Relaxed structures: Se

Hydrostatic pressure was applied to Se. The atoms and the lattice relaxed at each pressure.

Se (C2/m), relaxed in vdW-DF (SIESTA):
{"group": "C2/m", "cell": {"a": 12.094, "b": 8.73, "c": 6.056, "beta": 116.09}, "sites": [["Se", "4i", 0.154, 0, 0.3199], ["Se", "4i", 0.2324, 0, 0.7369], ["Se", "8j", 0.0397, 0.256, 0.7084]]}

Se (C2/m), at 1 GPa, relaxed in r2SCAN+D3(BJ) (our DFT code):
{"group": "C2/m", "cell": {"a": 11.159, "b": 7.811, "c": 5.504, "beta": 114.67}, "sites": [["Se", "4i", 0.1558, 0, 0.2955], ["Se", "4i", 0.2383, 0, 0.7268], ["Se", "8j", 0.0423, 0.263, 0.7154]]}

Se (C2/m), at 1 GPa, relaxed in rVV10 (our DFT code):
{"group": "C2/m", "cell": {"a": 11.342, "b": 7.804, "c": 5.518, "beta": 114.91}, "sites": [["Se", "4i", 0.16, 0, 0.2926], ["Se", "4i", 0.2441, 0, 0.7334], ["Se", "8j", 0.0425, 0.2675, 0.7201]]}

Se (C2/m), at 1 GPa, relaxed in HSE06+D3(BJ) (VASP):
{"group": "C2/m", "cell": {"a": 10.913, "b": 7.6, "c": 5.376, "beta": 114.43}, "sites": [["Se", "4i", 0.1569, 0, 0.2913], ["Se", "4i", 0.2393, 0, 0.7288], ["Se", "8j", 0.043, 0.2638, 0.7185]]}

Se (C2/m), at 2 GPa, relaxed in r2SCAN+D3(BJ) (our DFT code):
{"group": "C2/m", "cell": {"a": 11.042, "b": 7.64, "c": 5.429, "beta": 114.41}, "sites": [["Se", "4i", 0.1588, 0, 0.2918], ["Se", "4i", 0.2417, 0, 0.7276], ["Se", "8j", 0.0425, 0.2648, 0.7176]]}

Se (C2/m), at 2 GPa, relaxed in rVV10 (our DFT code):
{"group": "C2/m", "cell": {"a": 11.248, "b": 7.635, "c": 5.453, "beta": 114.6}, "sites": [["Se", "4i", 0.1627, 0, 0.2879], ["Se", "4i", 0.2474, 0, 0.7325], ["Se", "8j", 0.0429, 0.2686, 0.722]]}

Se (C2/m), at 2 GPa, relaxed in HSE06+D3(BJ) (VASP):
{"group": "C2/m", "cell": {"a": 10.807, "b": 7.443, "c": 5.308, "beta": 114.15}, "sites": [["Se", "4i", 0.1594, 0, 0.2869], ["Se", "4i", 0.2424, 0, 0.7287], ["Se", "8j", 0.0434, 0.2655, 0.7207]]}

Se (C2/m), at 3 GPa, relaxed in r2SCAN+D3(BJ) (our DFT code):
{"group": "C2/m", "cell": {"a": 10.988, "b": 7.451, "c": 5.371, "beta": 114.23}, "sites": [["Se", "4i", 0.1611, 0, 0.2864], ["Se", "4i", 0.2454, 0, 0.7261], ["Se", "8j", 0.0432, 0.2664, 0.7196]]}

Se (C2/m), at 3 GPa, relaxed in rVV10 (our DFT code) (doubtful: it relaxed to a cell whose proportions differ from the given one's by over 8%):
{"group": "C2/m", "cell": {"a": 11.425, "b": 7.156, "c": 5.398, "beta": 113.35}, "sites": [["Se", "4i", 0.1754, 0, 0.2817], ["Se", "4i", 0.2436, 0.5, 0.2741], ["Se", "8j", 0.0413, 0.2688, 0.7221]]}

Se (C2/m), at 3 GPa, relaxed in HSE06+D3(BJ) (VASP):
{"group": "C2/m", "cell": {"a": 10.92, "b": 7.127, "c": 5.253, "beta": 113.92}, "sites": [["Se", "4i", 0.1656, 0, 0.2844], ["Se", "4i", 0.2476, 0, 0.7295], ["Se", "8j", 0.0427, 0.265, 0.7224]]}

Se (C2/m), at 4 GPa, relaxed in r2SCAN+D3(BJ) (our DFT code):
{"group": "C2/m", "cell": {"a": 11.367, "b": 6.803, "c": 5.288, "beta": 112.04}, "sites": [["Se", "4i", 0.1804, 0, 0.2859], ["Se", "4i", 0.2451, 0.5, 0.2755], ["Se", "8j", 0.0376, 0.2662, 0.7193]]}

Se (C2/m), at 4 GPa, relaxed in rVV10 (our DFT code):
{"group": "C2/m", "cell": {"a": 11.597, "b": 6.832, "c": 5.325, "beta": 112.44}, "sites": [["Se", "4i", 0.1902, 0, 0.2775], ["Se", "4i", 0.232, 0.5, 0.2755], ["Se", "8j", 0.039, 0.265, 0.7238]]}

Se (C2/m), at 4 GPa, relaxed in HSE06+D3(BJ) (VASP):
{"group": "C2/m", "cell": {"a": 11.142, "b": 6.52, "c": 5.185, "beta": 112.29}, "sites": [["Se", "4i", 0.1868, 0, 0.2779], ["Se", "4i", 0.2359, 0.5, 0.2761], ["Se", "8j", 0.0397, 0.2676, 0.7229]]}

Se (C2/m), at 4 GPa, relaxed in vdW-DF (SIESTA):
{"group": "C2/m", "cell": {"a": 11.889, "b": 7.201, "c": 5.57, "beta": 112.47}, "sites": [["Se", "4i", 0.1809, 0, 0.2855], ["Se", "4i", 0.2425, 0.5, 0.2755], ["Se", "8j", 0.0388, 0.2677, 0.7195]]}
